Relaxed structures: BaSrIr2O6

In BaSrIr2O6, every Ir atom was replaced by Rh or Pt. Each began in the structure of BaSrIr2O6, and the atoms and the lattice relaxed within its symmetry.

BaSrIr2O6 (P3m1), unstable to distortion according to a learned potential, relaxed in mBEEF (VASP):
{"group": "P3m1", "cell": {"a": 5.753, "c": 5.106}, "sites": [["Ba", "1c", "2/3", "1/3", 0.5003], ["Ir", "1a", 0, 0, 0.3405], ["Ir", "1a", 0, 0, 0.8398], ["O", "3d", 0.1576, 0.3153, 0.5935], ["O", "3d", 0.3124, 0.1562, 0.0899], ["Sr", "1b", "1/3", "2/3", 0.9639]]}

BaSrRh2O6 (P3m1), relaxed in PBEsol (GPAW):
{"group": "P3m1", "cell": {"a": 5.632, "c": 5.056}, "sites": [["Ba", "1c", "2/3", "1/3", 0.513], ["O", "3d", 0.16, 0.32, 0.5911], ["O", "3d", 0.3181, 0.159, 0.0867], ["Rh", "1a", 0, 0, 0.3362], ["Rh", "1a", 0, 0, 0.8365], ["Sr", "1b", "1/3", "2/3", 0.9752]]}

BaSrRh2O6 (P3m1), relaxed in mBEEF (VASP):
{"group": "P3m1", "cell": {"a": 5.732, "c": 5.028}, "sites": [["Ba", "1c", "2/3", "1/3", 0.5077], ["O", "3d", 0.1566, 0.3131, 0.592], ["O", "3d", 0.311, 0.1555, 0.088], ["Rh", "1a", 0, 0, 0.3374], ["Rh", "1a", 0, 0, 0.8377], ["Sr", "1b", "1/3", "2/3", 0.9719]]}

BaSrPt2O6 (P3m1), unstable to distortion according to a learned potential, relaxed in PBEsol (GPAW):
{"group": "P3m1", "cell": {"a": 5.571, "c": 5.561}, "sites": [["Ba", "1c", "2/3", "1/3", 0.468], ["O", "3d", 0.153, 0.3061, 0.6012], ["O", "3d", 0.3039, 0.1519, 0.0975], ["Pt", "1a", 0, 0, 0.3469], ["Pt", "1a", 0, 0, 0.8477], ["Sr", "1b", "1/3", "2/3", 0.936]]}

BaSrPt2O6 (P3m1), unstable to distortion according to a learned potential, relaxed in mBEEF (VASP):
{"group": "P3m1", "cell": {"a": 5.665, "c": 5.54}, "sites": [["Ba", "1c", "2/3", "1/3", 0.464], ["O", "3d", 0.1505, 0.3011, 0.6017], ["O", "3d", 0.2991, 0.1495, 0.0985], ["Pt", "1a", 0, 0, 0.3479], ["Pt", "1a", 0, 0, 0.8486], ["Sr", "1b", "1/3", "2/3", 0.9333]]}
